Relaxed structures: CdZnSSe

In CdZnSSe, every Cd atom was replaced by Mg or Hg. Each began in the structure of CdZnSSe, and the atoms and the lattice relaxed within its symmetry.

MgZnSSe (P3m1), relaxed in PBEsol (VASP):
{"group": "P3m1", "cell": {"a": 3.967, "c": 19.783}, "sites": [["Mg", "1a", 0, 0, 0.0098], ["Mg", "1a", 0, 0, 0.6479], ["Mg", "1c", "2/3", "1/3", 0.8288], ["S", "1a", 0, 0, 0.2185], ["S", "1a", 0, 0, 0.5242], ["S", "1c", "2/3", "1/3", 0.3712], ["Se", "1a", 0, 0, 0.8804], ["Se", "1c", "2/3", "1/3", 0.0607], ["Se", "1c", "2/3", "1/3", 0.6995], ["Zn", "1a", 0, 0, 0.3362], ["Zn", "1c", "2/3", "1/3", 0.184], ["Zn", "1c", "2/3", "1/3", 0.4888]]}

HgZnSSe (P3m1), relaxed in PBEsol (VASP) (doubtful):
{"group": "P3m1", "cell": {"a": 4.024, "c": 20.39}, "sites": [["Hg", "1a", 0, 0, 0.0121], ["Hg", "1a", 0, 0, 0.6393], ["Hg", "1c", "2/3", "1/3", 0.8259], ["S", "1a", 0, 0, 0.2224], ["S", "1a", 0, 0, 0.5164], ["S", "1c", "2/3", "1/3", 0.3696], ["Se", "1a", 0, 0, 0.8848], ["Se", "1c", "2/3", "1/3", 0.0706], ["Se", "1c", "2/3", "1/3", 0.6985], ["Zn", "1a", 0, 0, 0.3364], ["Zn", "1c", "2/3", "1/3", 0.1903], ["Zn", "1c", "2/3", "1/3", 0.4836]]}

HgZnSSe (P3m1), held on the lattice of CdZnSSe, relaxed in PBEsol (VASP):
{"group": "P3m1", "cell": {"a": 4.016, "c": 20.193}, "sites": [["Hg", "1a", 0, 0, 0.0124], ["Hg", "1a", 0, 0, 0.6393], ["Hg", "1c", "2/3", "1/3", 0.826], ["S", "1a", 0, 0, 0.2222], ["S", "1a", 0, 0, 0.5158], ["S", "1c", "2/3", "1/3", 0.3692], ["Se", "1a", 0, 0, 0.8847], ["Se", "1c", "2/3", "1/3", 0.0707], ["Se", "1c", "2/3", "1/3", 0.6982], ["Zn", "1a", 0, 0, 0.3367], ["Zn", "1c", "2/3", "1/3", 0.1909], ["Zn", "1c", "2/3", "1/3", 0.4838]]}
